Crystal record: Hf3Zr2TiGe3 (Amm2)

Hf3Zr2TiGe3 was derived from HfTiGe (P-62m) by replacing 66.7% of the Ti by Zr in an ordered pattern.

How was it computed?
r2SCAN: meta-GGA DFT (VASP), gave the structure
PBEsol: plane-wave DFT (GPAW), relaxed for itself
MACE-MPA-0: machine-learned potential, relaxed for itself

Computing times, on virtual CPUs of a shared AMD EPYC server
Method | k-points | One run
r2SCAN (VASP) | 6×6×9 | not given
r2SCAN (GPAW) | 6×6×9 | 5.8 min on 8 CPUs
PBEsol (GPAW) | 6×6×9 | 2.9 min on 6 CPUs
MACE-MPA-0 | n/a | under 1 s on 1 CPU
One run is the wall time to compute the 9-atom cell from scratch, at fixed geometry with those k-points, plus any analysis of its bands, orbitals and charges, which differs between methods.

The density of states is a broadened average over interpolated bands, and can be 20% or more from the value at the Fermi level itself. The k-mesh alone can make changes of about 3% in the density of states, so its trend here is hardly resolved.

Where are the atoms?
data_Hf3Zr2TiGe3
_symmetry_space_group_name_H-M 'Amm2'
_symmetry_Int_Tables_number 38
_cell_length_a 3.734
_cell_length_b 12.676
_cell_length_c 7.272
_cell_angle_alpha 90
_cell_angle_beta 90
_cell_angle_gamma 90
loop_
_atom_site_label
_atom_site_fract_x
_atom_site_fract_y
_atom_site_fract_z
Zr1 0.5 0.3727 0.3725
Ti1 0.5 0 0.2573
Ge1 0 0 0.0163
Ge2 0.5 0.1639 0.4944
Hf1 0 0.2007 0.202
Hf2 0 0 0.5887

What does the calculation predict?
Method | Formation energy (eV/atom) | Volume per atom (Å³) | Bulk modulus (GPa) | Density of states within 0.4 eV of E_F (states/eV per atom)
r2SCAN | −0.698 | 19.12 | n/a | 0.56
PBEsol | −0.701 | 18.74 | n/a | 0.66
MACE-MPA-0 | −0.641 | 18.92 | 137 | n/a

It has no band gap in r2SCAN, and the states at the Fermi level are mainly Hf d, Zr d and Ti d.

What is known of its stability?
At 0 K, MACE-MPA-0 finds no imaginary vibration in a supercell of 18 atoms. Its r2SCAN energy of mixing from HfTiGe and HfZrGe in the P-62m structure is +11 meV/atom.